Relaxed structures: ThCr2Si2

One point defect at a time was put into ThCr2Si2: Cr interstitial; Th interstitial; H interstitial. The perfect cell has 25 atoms. Its lattice was held, and the atoms relaxed.

A neutral Cr interstitial in ThCr2Si2 (I4/mmm), 25-atom cell, spin-polarized, relaxed in PBEsol:
26
Lattice="2.0134 -6.0403 -5.1763 -6.0403 -2.0134 -5.1763 -2.0134 6.0403 -5.1763" pbc="T T T"
Cr -4.817 -1.773 -13.481
Cr -6.092 0.016 -12.947
Cr -3.826 -2.957 -12.216
Si -5.968 -2.017 -11.391
Th -3.938 -0.046 -10.404
Th -3.964 -4.116 -10.019
Si -5.981 2.058 -9.198
Si -1.826 -5.873 -9.061
Si -1.845 -1.966 -9.107
Si -1.998 1.946 -9.134
Si -5.921 -1.921 -8.899
Cr -1.882 -3.909 -7.702
Cr 0.069 -1.978 -7.702
Cr -3.797 -1.929 -7.709
Cr -1.752 -0.003 -7.743
Cr -5.886 0.242 -7.669
Cr -3.913 1.968 -7.741
Si -3.929 -4.01 -6.46
Si 0.085 -3.968 -6.394
Si -3.821 0.06 -6.377
Si -3.843 3.991 -6.331
Th -6.013 -1.967 -5.42
Th -1.873 2.035 -5.095
Th -1.977 -1.984 -5.032
Cr 0.049 -2.08 -2.588
Cr -1.921 -0.02 -2.468

A neutral Th interstitial in ThCr2Si2 (I4/mmm), 25-atom cell, spin-polarized, relaxed in PBEsol:
{"group": "C2/m", "cell": {"a": 12.734, "b": 10.353, "c": 9.004, "beta": 135.0}, "sites": [["Cr", "4h", 0, 0.2471, 0.5], ["Cr", "8j", 0.1328, 0.2319, 0.3643], ["Cr", "8j", 0.2394, 0.2647, 0.1686], ["Si", "4g", 0, 0.308, 0], ["Si", "8j", 0.1061, 0.1485, 0.8523], ["Si", "8j", 0.1845, 0.3897, 0.5941], ["Th", "2a", 0, 0, 0], ["Th", "2c", 0, 0, 0.5], ["Th", "4i", 0.1156, 0.5, 0.8277], ["Th", "4i", 0.2037, 0.5, 0.3187]]}

A neutral H interstitial in ThCr2Si2 (I4/mmm), 25-atom cell, spin-polarized, relaxed in PBEsol:
{"group": "I4", "cell": {"a": 9.004, "c": 10.353}, "sites": [["Cr", "4b", 0, 0.5, 0.4601], ["Cr", "8c", 0.0958, 0.1897, 0.9574], ["Cr", "8c", 0.1009, 0.2074, 0.4577], ["H", "2a", 0, 0, 0.9975], ["Si", "2a", 0, 0, 0.5768], ["Si", "2a", 0, 0, 0.8088], ["Si", "8c", 0.0983, 0.7013, 0.0912], ["Si", "8c", 0.1045, 0.6972, 0.331], ["Th", "2a", 0, 0, 0.2229], ["Th", "8c", 0.1007, 0.6993, 0.7062]]}
